Relaxed structures: CuBC4N4

In CuBC4N4, one Cu atom in 4 was replaced by Ni, Au or Hg. All runs used one cell of 40 atoms, in which the atoms and the lattice relaxed.

Ni substituting for Cu in CuBC4N4 (P-43m), 1 in 4, spin-polarized, relaxed in r2SCAN (VASP):
{"group": "I-43m", "cell": {"a": 10.759}, "sites": [["B", "8c", 0.249, 0.249, 0.751], ["C", "8c", 0.1641, 0.1641, 0.8359], ["C", "24g", 0.1644, 0.334, 0.666], ["Cu", "6b", 0, 0, 0.5], ["N", "8c", 0.1019, 0.1019, 0.8981], ["N", "24g", 0.1029, 0.3964, 0.6036], ["Ni", "2a", 0, 0, 0]]}

Ni substituting for Cu in CuBC4N4 (P-43m), 1 in 4, spin-polarized, relaxed in PBEsol (VASP):
{"group": "I-43m", "cell": {"a": 10.731}, "sites": [["B", "8c", 0.2488, 0.2488, 0.7512], ["C", "8c", 0.1639, 0.1639, 0.8361], ["C", "24g", 0.1642, 0.3341, 0.6659], ["Cu", "6b", 0, 0, 0.5], ["N", "8c", 0.1012, 0.1012, 0.8988], ["N", "24g", 0.1022, 0.3969, 0.6031], ["Ni", "2a", 0, 0, 0]]}

Au substituting for Cu in CuBC4N4 (P-43m), 1 in 4, relaxed in r2SCAN (VASP):
{"group": "C2", "cell": {"a": 15.233, "b": 10.828, "c": 10.971, "beta": 133.92}, "sites": [["Au", "2a", 0, 0.091, 0], ["B", "4c", 0.231, 0.7555, 0.4617], ["B", "4c", 0.2475, 0.2353, 0.9998], ["C", "4c", 0.1496, 0.8393, 0.469], ["C", "4c", 0.1518, 0.6672, 0.3034], ["C", "4c", 0.1633, 0.3211, 0.9999], ["C", "4c", 0.1652, 0.1539, 0.833], ["C", "4c", 0.1677, 0.6542, 0.8331], ["C", "4c", 0.169, 0.8215, 0.0008], ["C", "4c", 0.1805, 0.3395, 0.5311], ["C", "4c", 0.1859, 0.1737, 0.3721], ["Cu", "2a", 0, 0.4888, 0], ["Cu", "2b", 0, 0.0039, 0.5], ["Cu", "2b", 0, 0.5044, 0.5], ["N", "4c", 0.095, 0.9008, 0.4833], ["N", "4c", 0.0967, 0.5968, 0.1933], ["N", "4c", 0.1015, 0.601, 0.706], ["N", "4c", 0.1032, 0.3866, 0.9999], ["N", "4c", 0.1043, 0.1006, 0.706], ["N", "4c", 0.1086, 0.8858, 0.0014], ["N", "4c", 0.1117, 0.4012, 0.5168], ["N", "4c", 0.1219, 0.1224, 0.244]]}

Au substituting for Cu in CuBC4N4 (P-43m), 1 in 4, relaxed in PBEsol (VASP):
{"group": "C2", "cell": {"a": 15.237, "b": 10.782, "c": 10.95, "beta": 134.07}, "sites": [["Au", "2a", 0, 0.0817, 0], ["B", "4c", 0.2322, 0.7558, 0.4641], ["B", "4c", 0.2466, 0.2357, 0.9998], ["C", "4c", 0.1508, 0.8397, 0.4714], ["C", "4c", 0.1524, 0.6678, 0.3046], ["C", "4c", 0.1621, 0.3209, 0.9998], ["C", "4c", 0.1646, 0.1542, 0.8325], ["C", "4c", 0.1679, 0.6544, 0.8326], ["C", "4c", 0.1703, 0.8232, 0.0005], ["C", "4c", 0.1793, 0.3398, 0.5287], ["C", "4c", 0.1849, 0.1732, 0.3701], ["Cu", "2a", 0, 0.4901, 0], ["Cu", "2b", 0, 0.003, 0.5], ["Cu", "2b", 0, 0.5034, 0.5], ["N", "4c", 0.0951, 0.9012, 0.4846], ["N", "4c", 0.0964, 0.5975, 0.1926], ["N", "4c", 0.1012, 0.6003, 0.7047], ["N", "4c", 0.1018, 0.3872, 0.9998], ["N", "4c", 0.1034, 0.0999, 0.7047], ["N", "4c", 0.1098, 0.8885, 0.001], ["N", "4c", 0.1104, 0.4015, 0.5154], ["N", "4c", 0.1206, 0.1205, 0.2414]]}

Hg substituting for Cu in CuBC4N4 (P-43m), 1 in 4, spin-polarized, relaxed in r2SCAN (VASP):
{"group": "I-43m", "cell": {"a": 11.097}, "sites": [["B", "8c", 0.2268, 0.2268, 0.2268], ["C", "8c", 0.1909, 0.1909, 0.8091], ["C", "24g", 0.1478, 0.1478, 0.3155], ["Cu", "6b", 0, 0, 0.5], ["Hg", "2a", 0, 0, 0], ["N", "8c", 0.1308, 0.1308, 0.8692], ["N", "24g", 0.0953, 0.0953, 0.389]]}

Hg substituting for Cu in CuBC4N4 (P-43m), 1 in 4, spin-polarized, relaxed in PBEsol (VASP):
{"group": "I-43m", "cell": {"a": 11.059}, "sites": [["B", "8c", 0.2273, 0.2273, 0.2273], ["C", "8c", 0.1902, 0.1902, 0.8098], ["C", "24g", 0.1482, 0.1482, 0.3163], ["Cu", "6b", 0, 0, 0.5], ["Hg", "2a", 0, 0, 0], ["N", "8c", 0.1296, 0.1296, 0.8704], ["N", "24g", 0.095, 0.095, 0.39]]}
